Relaxed structures: Ga6TeSe2S3

The amount of Si in Ga6TeSe2S3 was varied, by putting it in place of one Ga atom (site 5 of 6) in cells of 36 and 12 atoms. In each cell the atoms and the lattice relaxed.

Ga6TeSe2S3 (P3m1), relaxed in r2SCAN+rVV10 (VASP):
{"group": "P3m1", "cell": {"a": 3.727, "c": 23.838}, "sites": [["Ga", "1a", 0, 0, 0.0448], ["Ga", "1a", 0, 0, 0.9426], ["Ga", "1b", "1/3", "2/3", 0.6162], ["Ga", "1b", "1/3", "2/3", 0.7183], ["Ga", "1c", "2/3", "1/3", 0.2885], ["Ga", "1c", "2/3", "1/3", 0.3901], ["S", "1b", "1/3", "2/3", 0.0869], ["S", "1b", "1/3", "2/3", 0.9006], ["S", "1c", "2/3", "1/3", 0.5741], ["Se", "1a", 0, 0, 0.4393], ["Se", "1c", "2/3", "1/3", 0.7675], ["Te", "1a", 0, 0, 0.2291]]}

Si substituting for Ga (site 5 of 6) in Ga6TeSe2S3 (P3m1), 5.56% Si, spin-polarized, relaxed in r2SCAN+D3(BJ) (VASP):
{"group": "P31m", "cell": {"a": 6.427, "c": 23.83}, "sites": [["Ga", "1a", 0, 0, 0.3891], ["Ga", "2b", "1/3", "2/3", 0.2914], ["Ga", "2b", "1/3", "2/3", 0.3924], ["Ga", "3c", 0, 0.3333, 0.0449], ["Ga", "3c", 0, 0.3333, 0.9424], ["Ga", "3c", 0, 0.6664, 0.7176], ["Ga", "3c", 0, 0.6665, 0.6155], ["S", "1a", 0, 0, 0.5732], ["S", "2b", "1/3", "2/3", 0.5729], ["S", "3c", 0, 0.6663, 0.0875], ["S", "3c", 0, 0.6667, 0.9004], ["Se", "1a", 0, 0, 0.7667], ["Se", "2b", "1/3", "2/3", 0.7668], ["Se", "3c", 0, 0.3293, 0.4403], ["Si", "1a", 0, 0, 0.2863], ["Te", "3c", 0, 0.3299, 0.2287]]}

Si substituting for Ga (site 5 of 6) in Ga6TeSe2S3 (P3m1), 5.56% Si, spin-polarized, relaxed in rev-vdW-DF2 (VASP):
{"group": "P31m", "cell": {"a": 6.481, "c": 23.805}, "sites": [["Ga", "1a", 0, 0, 0.6105], ["Ga", "2b", "1/3", "2/3", 0.6066], ["Ga", "2b", "1/3", "2/3", 0.7088], ["Ga", "3c", 0, 0.3335, 0.385], ["Ga", "3c", 0, 0.3336, 0.2819], ["Ga", "3c", 0, 0.6667, 0.9549], ["Ga", "3c", 0, 0.6668, 0.0583], ["S", "1a", 0, 0, 0.4282], ["S", "2b", "1/3", "2/3", 0.4285], ["S", "3c", 0, 0.3334, 0.1012], ["S", "3c", 0, 0.3337, 0.9114], ["Se", "1a", 0, 0, 0.2317], ["Se", "2b", "1/3", "2/3", 0.2315], ["Se", "3c", 0, 0.6711, 0.5577], ["Si", "1a", 0, 0, 0.7147], ["Te", "3c", 0, 0.6695, 0.7729]]}

Si substituting for Ga (site 5 of 6) in Ga6TeSe2S3 (P3m1), 16.7% Si, relaxed in r2SCAN+D3(BJ) (VASP):
12
Lattice="3.6753 0 0 -1.8376 -3.1829 0 0 0 -23.9812" pbc="T T T"
Ga 0 0 -22.584
S 0 -2.122 -21.563
Se 1.838 -1.061 -18.387
Ga 0 -2.122 -17.196
Ga 0 -2.122 -14.765
S 1.838 -1.061 -13.739
Se 0 0 -10.582
Ga 1.838 -1.061 -9.397
Si 1.838 -1.061 -7.006
Te 0 0 -5.506
S 0 -2.122 -2.074
Ga 0 0 -1.039

Si substituting for Ga (site 5 of 6) in Ga6TeSe2S3 (P3m1), 16.7% Si, relaxed in rev-vdW-DF2 (VASP):
12
Lattice="3.7097 0 0 -1.8548 -3.2127 0 0 0 -23.9713" pbc="T T T"
Ga 0 0 -22.575
S 0 -2.142 -21.537
Se 1.855 -1.071 -18.4
Ga 0 -2.142 -17.185
Ga 0 -2.142 -14.732
S 1.855 -1.071 -13.686
Se 0 0 -10.625
Ga 1.855 -1.071 -9.415
Si 1.855 -1.071 -6.984
Te 0 0 -5.46
S 0 -2.142 -2.117
Ga 0 0 -1.064

Si substituting for Ga (site 5 of 6) in Ga6TeSe2S3 (P3m1), 16.7% Si, relaxed in r2SCAN+rVV10 (VASP):
12
Lattice="3.6787 0 0 -1.8393 -3.1858 0 0 0 -24.0472" pbc="T T T"
Ga 0 0 -22.67
S 0 -2.124 -21.644
Se 1.839 -1.062 -18.434
Ga 0 -2.124 -17.239
Ga 0 -2.124 -14.806
S 1.839 -1.062 -13.775
Se 0 0 -10.591
Ga 1.839 -1.062 -9.403
Si 1.839 -1.062 -7.008
Te 0 0 -5.504
S 0 -2.124 -2.098
Ga 0 0 -1.062
